Crystal record: BaPbFeBiO6 (F-43m)

This crystal was derived from BaSrFeBiO6 (F-43m) by replacing Sr by Pb.

How was it computed?
Structure relaxed by PBEsol in the program GPAW. Relaxed separately: the machine-learned potential MACE-MPA-0.

Computing times, on virtual CPUs of a shared server
Method | k-points | One run
PBEsol (GPAW) | 7×7×7 | 94 s on 6 CPUs
LAK (VASP) | 7×7×7 | not given
MACE-MPA-0 | n/a | under 1 s on 1 CPU
One run is the wall time to compute the 10-atom cell from scratch, at fixed geometry with those k-points, plus any analysis of its bands, orbitals and charges, which differs between methods.

A machine-learned potential finds that this structure, once disturbed, distorts and gains at least 19 meV per atom. The density of states is a broadened average over interpolated bands, and can be 20% or more from the value at the Fermi level itself. The orbitals' densities at the program's own Fermi level add up to more than the PBEsol density of states. Two such values in three are over 10% too low, and some by half. PBEsol often misses the gap of magnetic compounds like this one. The spins were started parallel, and another order may lie lower.

Where are the atoms?
Cubic, F-43m (No. 216), with a = 8.206 Å
O 24f (0, 0, 0.271)
Fe 4b (0, 0, 1/2)
Pb 4c (1/4, 1/4, 1/4)
Ba 4d (1/4, 1/4, 3/4)
Bi 4a (0, 0, 0)

What does the calculation predict?
Property | PBEsol | MACE-MPA-0
Formation energy (eV/atom) | −1.490 | n/a
Spin moment per atom (μB) | 0.30 | n/a
Volume per atom (Å³) | 13.82 | 14.41
Density of states at E_F (states/eV per atom) | 0.15 | n/a

It has no band gap in PBEsol, and the states at the Fermi level are mainly Fe d and O p.

What is known of its stability?
At 0 K, MACE-MPA-0 finds it unstable, with imaginary vibration at the zone centre (down to 153i cm⁻¹).